Crystal record: Mn2NiCdSb2 (R3m)

The starting structure is that of CuMnSb (F-43m), with Cu replaced by equal parts of Ni and Cd in one ordered arrangement.

Method
We optimised the atoms and lattice with plane-wave PBEsol in VASP, keeping the symmetry. For comparison we relaxed it with the machine-learned potential MACE-MPA-0.

Computing times, on virtual CPUs of a shared server
Method | k-points | One run
PBEsol (VASP) | 11×11×11 | 3.8 min on 6 CPUs
MACE-MPA-0 | n/a | under 1 s on 1 CPU
One run is the wall time to compute the 6-atom cell from scratch, at fixed geometry with those k-points, plus any analysis of its bands, orbitals and charges, which differs between methods.

A machine-learned potential finds that this structure, once disturbed, distorts and gains at least 12 meV per atom. The density of states is a broadened average over interpolated bands, and can be 20% or more from the value at the Fermi level itself. The formation energy's elemental references include antiferromagnetic fcc Mn. The spins were started parallel, and another order may lie lower. The k-mesh alone can make changes of about 3% in the density of states, so its trend here is hardly resolved.

Structure
The crystal is trigonal (R3m). Its primitive cell in extended XYZ format, in Å:
6
Lattice="-3.988 0 0 -1.994 0 -3.4537 1.994 -8.703 1.1512" pbc="T T T"
Mn 0 -6.581 0
Mn -3.988 -1.488 -2.302
Ni -1.994 -7.647 -1.151
Cd 0 -3.241 0
Sb -3.988 -8.533 -2.302
Sb -1.994 -5.145 -1.151

Properties
Property | Method and value
Formation energy (eV/atom) | PBEsol gives 0.185, MACE-MPA-0 gives 0.071
Spin moment per atom (μB) | PBEsol gives 1.24
Volume per atom (Å³) | PBEsol gives 19.98, MACE-MPA-0 gives 21.65
Bulk modulus (GPa) | MACE-MPA-0 gives 42
Density of states at E_F (states/eV per atom) | PBEsol gives 0.54

It has no band gap in PBEsol.

Stability
At 0 K, MACE-MPA-0 finds no imaginary vibration in a supercell of 24 atoms. In PBEsol it is unstable against its elements.